Relaxed structures: GaAlO3

The amount of Sn in GaAlO3 was varied, by putting it in place of one Ga atom (6-fold site) in cells of 30 and 20 atoms. In each cell the atoms and the lattice relaxed.

Sn substituting for Ga (6-fold site) in GaAlO3 (Cm), 16.7% Sn, relaxed in PBEsol (Quantum ESPRESSO):
30
Lattice="-1.3714 3.0223 5.6123 -4.7382 1.5107 -5.6184 -6.109 -4.5321 -0.0068" pbc="T T T"
O -5.2 0.02 -4.195
Sn -9.376 -1.512 -3.889
O -7.331 -1.515 -3.135
O -9.442 0.093 -2.386
O -3.33 1.428 -2.348
Al -7.589 -3.045 -1.737
Al -7.598 0.033 -1.749
O -5.767 0.018 -1.477
O -5.743 3.002 -1.525
Ga -4.764 -1.483 -1.201
Ga -10.879 -0.021 -1.188
Ga -4.757 1.505 -1.124
O -7.905 -1.493 -0.656
O -1.758 -0.034 -0.626
O -7.863 1.527 -0.597
O -4.16 -1.366 0.536
O -10.268 -0.15 0.545
O -4.254 1.515 0.635
Al -7.605 -1.478 1.102
Al -1.479 -0.034 1.13
Al -7.457 1.515 1.139
O -6.739 -3.016 1.342
O -6.586 -0.023 1.408
Ga -4.63 0.036 1.794
Ga -4.623 2.986 1.817
O -8.789 -1.496 2.476
O -2.689 -0.01 2.483
O -4.715 1.505 3.193
Al -2.861 1.503 3.845
O -7.119 0.002 4.191

Sn substituting for Ga (6-fold site) in GaAlO3 (Cm), 25% Sn, relaxed in PBEsol (Quantum ESPRESSO):
20
Lattice="0.0029 -6.0884 -0.0033 6.1574 1.5191 0.0253 -1.3642 -3.0405 5.6328" pbc="T T T"
O 1.945 -2.913 0.566
O 1.941 -0.131 0.567
Al 4.662 -1.492 1.137
Al 4.738 -4.601 1.158
O 5.526 -3.03 1.379
O 5.676 -0.019 1.443
Sn 1.481 -4.565 1.769
Ga 1.498 -1.522 1.835
O 3.538 -4.599 2.527
O 3.471 -1.496 2.513
O 1.429 -6.183 3.288
O 1.443 -2.949 3.272
Al 3.3 -6.108 3.918
Al 3.306 -3.022 3.893
O 5.158 -3.036 4.121
O -1.008 -7.615 4.213
Ga -0.034 -6.074 4.465
Ga -0.011 -3.051 4.459
O 3.039 -7.635 5.045
O 3.021 -4.541 5.003
